Relaxed structures: YRuSi

In YRuSi, one Ru atom in 8 was replaced by Ti or Pd. All runs used one cell of 24 atoms, in which the atoms and the lattice relaxed.

YRuSi (P4/nmm), relaxed in r2SCAN+SOC:
{"group": "P4/nmm", "origin": 2, "cell": {"a": 4.208, "c": 6.499}, "sites": [["Ru", "2a", 0.25, 0.75, 0], ["Si", "2c", 0.25, 0.25, 0.8134], ["Y", "2c", 0.25, 0.25, 0.3186]]}

YRuSi (P4/nmm), relaxed in HSE06:
{"group": "P4/nmm", "origin": 2, "cell": {"a": 4.198, "c": 6.491}, "sites": [["Ru", "2a", 0.25, 0.75, 0], ["Si", "2c", 0.25, 0.25, 0.8166], ["Y", "2c", 0.25, 0.25, 0.3177]]}

Ti substituting for Ru in YRuSi (P4/nmm), 1 in 8, relaxed in r2SCAN:
{"group": "I-4m2", "cell": {"a": 8.371, "c": 13.223}, "sites": [["Ru", "2b", 0, 0, 0.5], ["Ru", "4f", 0, 0.5, 0.0032], ["Ru", "8g", 0.2453, 0.2453, 0], ["Si", "8i", 0, 0.2513, 0.5904], ["Si", "8i", 0, 0.2587, 0.1026], ["Ti", "2a", 0, 0, 0], ["Y", "8i", 0, 0.2461, 0.3397], ["Y", "8i", 0, 0.2602, 0.838]]}

Ti substituting for Ru in YRuSi (P4/nmm), 1 in 8, relaxed in PBEsol:
{"group": "I-4m2", "cell": {"a": 8.274, "c": 13.196}, "sites": [["Ru", "2b", 0, 0, 0.5], ["Ru", "4f", 0, 0.5, 0.0024], ["Ru", "8g", 0.2451, 0.2451, 0], ["Si", "8i", 0, 0.2509, 0.5923], ["Si", "8i", 0, 0.2588, 0.1036], ["Ti", "2a", 0, 0, 0], ["Y", "8i", 0, 0.2459, 0.338], ["Y", "8i", 0, 0.2587, 0.8365]]}

Ti substituting for Ru in YRuSi (P4/nmm), 1 in 8, relaxed in r2SCAN+SOC:
{"group": "I-4m2", "cell": {"a": 8.368, "c": 13.231}, "sites": [["Ru", "2b", 0, 0, 0.5], ["Ru", "4f", 0, 0.5, 0.0029], ["Ru", "8g", 0.2451, 0.2451, 0], ["Si", "8i", 0, 0.2513, 0.5905], ["Si", "8i", 0, 0.2589, 0.1027], ["Ti", "2a", 0, 0, 0], ["Y", "8i", 0, 0.2464, 0.3396], ["Y", "8i", 0, 0.2597, 0.838]]}

Ti substituting for Ru in YRuSi (P4/nmm), 1 in 8, relaxed in HSE06:
{"group": "I-4m2", "cell": {"a": 8.352, "c": 13.218}, "sites": [["Ru", "2b", 0, 0, 0.5], ["Ru", "4f", 0, 0.5, 0.0033], ["Ru", "8g", 0.2449, 0.2449, 0], ["Si", "8i", 0, 0.2516, 0.5886], ["Si", "8i", 0, 0.2592, 0.1017], ["Ti", "2a", 0, 0, 0], ["Y", "8i", 0, 0.2463, 0.3406], ["Y", "8i", 0, 0.2611, 0.8389]]}

Pd substituting for Ru in YRuSi (P4/nmm), 1 in 8, relaxed in r2SCAN:
{"group": "I-4m2", "cell": {"a": 8.346, "c": 13.175}, "sites": [["Pd", "2a", 0, 0, 0], ["Ru", "2b", 0, 0, 0.5], ["Ru", "4f", 0, 0.5, 0.0019], ["Ru", "8g", 0.247, 0.247, 0], ["Si", "8i", 0, 0.2526, 0.592], ["Si", "8i", 0, 0.2567, 0.0989], ["Y", "8i", 0, 0.2465, 0.339], ["Y", "8i", 0, 0.2512, 0.839]]}

Pd substituting for Ru in YRuSi (P4/nmm), 1 in 8, relaxed in PBEsol:
{"group": "I-4m2", "cell": {"a": 8.265, "c": 13.116}, "sites": [["Pd", "2a", 0, 0, 0], ["Ru", "2b", 0, 0, 0.5], ["Ru", "4f", 0, 0.5, 0.0021], ["Ru", "8g", 0.247, 0.247, 0], ["Si", "8i", 0, 0.2525, 0.5933], ["Si", "8i", 0, 0.2558, 0.1], ["Y", "8i", 0, 0.2467, 0.338], ["Y", "8i", 0, 0.2514, 0.8377]]}

Pd substituting for Ru in YRuSi (P4/nmm), 1 in 8, relaxed in r2SCAN+SOC:
{"group": "I-4m2", "cell": {"a": 8.348, "c": 13.171}, "sites": [["Pd", "2a", 0, 0, 0], ["Ru", "2b", 0, 0, 0.5], ["Ru", "4f", 0, 0.5, 0.0019], ["Ru", "8g", 0.2469, 0.2469, 0], ["Si", "8i", 0, 0.2526, 0.592], ["Si", "8i", 0, 0.2567, 0.0989], ["Y", "8i", 0, 0.2465, 0.3391], ["Y", "8i", 0, 0.2511, 0.8389]]}

Pd substituting for Ru in YRuSi (P4/nmm), 1 in 8, relaxed in HSE06:
{"group": "I-4m2", "cell": {"a": 8.328, "c": 13.152}, "sites": [["Pd", "2a", 0, 0, 0], ["Ru", "2b", 0, 0, 0.5], ["Ru", "4f", 0, 0.5, 0.0017], ["Ru", "8g", 0.2468, 0.2468, 0], ["Si", "8i", 0, 0.2525, 0.5905], ["Si", "8i", 0, 0.2575, 0.0978], ["Y", "8i", 0, 0.2466, 0.3394], ["Y", "8i", 0, 0.2517, 0.8395]]}
